Relaxed structures: GaAlNAs

The amount of C in GaAlNAs was varied, by putting it in place of one N atom in cells of 36 and 16 atoms. In each cell the atoms and the lattice relaxed.

C substituting for N in GaAlNAs (P3m1), 11.1% C, relaxed in PBEsol (VASP):
{"group": "R3m", "cell": {"a": 10.62, "c": 18.152}, "sites": [["Al", "3a", 0, 0, 0.2047], ["Al", "3a", 0, 0, 0.5351], ["Al", "3a", 0, 0, 0.8684], ["Al", "18c", 0.0002, 0.3326, 0.2011], ["As", "9b", 0.1095, 0.5548, 0.5989], ["As", "9b", 0.1096, 0.5548, 0.9347], ["As", "9b", 0.1105, 0.5553, 0.2662], ["C", "3a", 0, 0, 0.0973], ["Ga", "9b", 0.1084, 0.2167, 0.0683], ["Ga", "9b", 0.1093, 0.5547, 0.0687], ["Ga", "9b", 0.1108, 0.5554, 0.4017], ["N", "3a", 0, 0, 0.4314], ["N", "3a", 0, 0, 0.7644], ["N", "18c", 0.0003, 0.3348, 0.0976]]}

C substituting for N in GaAlNAs (P3m1), 25% C, relaxed in PBEsol (VASP):
16
Lattice="-3.5002 0.0023 -6.1353 3.5002 0.0023 -6.1353 3.5002 -6.0839 0.0024" pbc="T T T"
As 0 -0.004 -11.475
As 1.751 -3.013 -11.423
Ga 3.5 -6.038 -8.97
Ga 1.792 -3.064 -8.949
C 3.5 -4.066 -8.438
N 1.735 -1.014 -8.434
Al -1.739 -1.014 -6.557
Al 1.739 -1.014 -6.557
Al 3.5 -4.058 -6.494
Al 0 -4.043 -6.54
As 1.749 -3.016 -5.288
As 0 -0.008 -5.277
Ga 1.708 -3.066 -2.814
Ga 0 -0.005 -2.817
N 3.5 -4.049 -2.289
N 1.765 -1.016 -2.298
